Relaxed structures: Sr2InVO6

In Sr2InVO6, every In atom was replaced by Al, Mn, Ga or Y. Each began in the structure of Sr2InVO6, and the atoms and the lattice relaxed within its symmetry.

Sr2InVO6 (Fm-3m), unstable to distortion according to a learned potential, relaxed in PBEsol (VASP):
{"group": "Fm-3m", "cell": {"a": 7.949}, "sites": [["In", "4a", 0, 0, 0], ["O", "24e", 0, 0, 0.2654], ["Sr", "8c", 0.25, 0.25, 0.25], ["V", "4b", 0, 0, 0.5]]}

Sr2InVO6 (Fm-3m), unstable to distortion according to a learned potential, relaxed in PBE (Quantum ESPRESSO):
{"group": "Fm-3m", "cell": {"a": 8.034}, "sites": [["In", "4a", 0, 0, 0], ["O", "24e", 0, 0, 0.2658], ["Sr", "8c", 0.25, 0.25, 0.25], ["V", "4b", 0, 0, 0.5]]}

Sr2YVO6 (Fm-3m), unstable to distortion according to a learned potential, relaxed in PBEsol (VASP):
{"group": "Fm-3m", "cell": {"a": 8.087}, "sites": [["O", "24e", 0, 0, 0.269], ["Sr", "8c", 0.25, 0.25, 0.25], ["V", "4b", 0, 0, 0.5], ["Y", "4a", 0, 0, 0]]}

Sr2GaVO6 (Fm-3m), held on the lattice of Sr2InVO6, relaxed in PBEsol (VASP):
{"group": "Fm-3m", "cell": {"a": 7.949}, "sites": [["Ga", "4a", 0, 0, 0], ["O", "24e", 0, 0, 0.2582], ["Sr", "8c", 0.25, 0.25, 0.25], ["V", "4b", 0, 0, 0.5]]}
